Relaxed structures: GaP

One point defect at a time was put into GaP: Ga vacancy; H interstitial; Li interstitial. The perfect cell has 36 atoms. Its lattice was held, and the atoms relaxed.

A neutral Ga vacancy in GaP (P63mc), 36-atom cell, spin-polarized, relaxed in PBE (VASP):
{"group": "R3m", "cell": {"a": 11.644, "c": 19.187}, "sites": [["Ga", "3a", 0, 0, 0.0546], ["Ga", "3a", 0, 0, 0.389], ["Ga", "9b", 0.2168, 0.1084, 0.557], ["Ga", "9b", 0.222, 0.444, 0.553], ["Ga", "9b", 0.2222, 0.4444, 0.8886], ["Ga", "18c", 0.004, 0.3367, 0.3889], ["P", "3a", 0, 0, 0.2642], ["P", "3a", 0, 0, 0.6041], ["P", "3a", 0, 0, 0.9302], ["P", "9b", 0.2135, 0.1067, 0.7625], ["P", "9b", 0.2216, 0.1108, 0.4314], ["P", "9b", 0.2222, 0.1111, 0.0972], ["P", "18c", 0.0001, 0.3332, 0.5972]]}

A neutral H interstitial in GaP (P63mc), 36-atom cell, relaxed in PBE (VASP):
{"group": "R3m", "cell": {"a": 11.644, "c": 19.187}, "sites": [["Ga", "3a", 0, 0, 0.0516], ["Ga", "3a", 0, 0, 0.3861], ["Ga", "3a", 0, 0, 0.7591], ["Ga", "9b", 0.2188, 0.4376, 0.2174], ["Ga", "9b", 0.22, 0.4401, 0.5554], ["Ga", "9b", 0.222, 0.4441, 0.8865], ["Ga", "18c", 0.0014, 0.3342, 0.7198], ["H", "3a", 0, 0, 0.6546], ["P", "3a", 0, 0, 0.2613], ["P", "3a", 0, 0, 0.5794], ["P", "3a", 0, 0, 0.9257], ["P", "9b", 0.2183, 0.4366, 0.4309], ["P", "9b", 0.2216, 0.4433, 0.0935], ["P", "9b", 0.2221, 0.111, 0.095], ["P", "18c", 0.0007, 0.3349, 0.9291]]}

A neutral Li interstitial in GaP (P63mc), 36-atom cell, relaxed in PBE (VASP):
{"group": "R3m", "cell": {"a": 11.644, "c": 19.187}, "sites": [["Ga", "9b", 0.1094, 0.5547, 0.3338], ["Ga", "9b", 0.1095, 0.2191, 0.3327], ["Ga", "9b", 0.1107, 0.2215, 0.9992], ["Ga", "9b", 0.2175, 0.4349, 0.5028], ["Ga", "9b", 0.2214, 0.4428, 0.1662], ["Ga", "9b", 0.2222, 0.4443, 0.8329], ["Li", "3a", 0, 0, 0.7692], ["P", "9b", 0.1082, 0.2165, 0.5428], ["P", "9b", 0.1106, 0.2212, 0.8738], ["P", "9b", 0.1109, 0.2218, 0.2081], ["P", "9b", 0.2212, 0.4424, 0.3756], ["P", "9b", 0.2214, 0.1107, 0.0413], ["P", "9b", 0.2217, 0.4435, 0.0414]]}
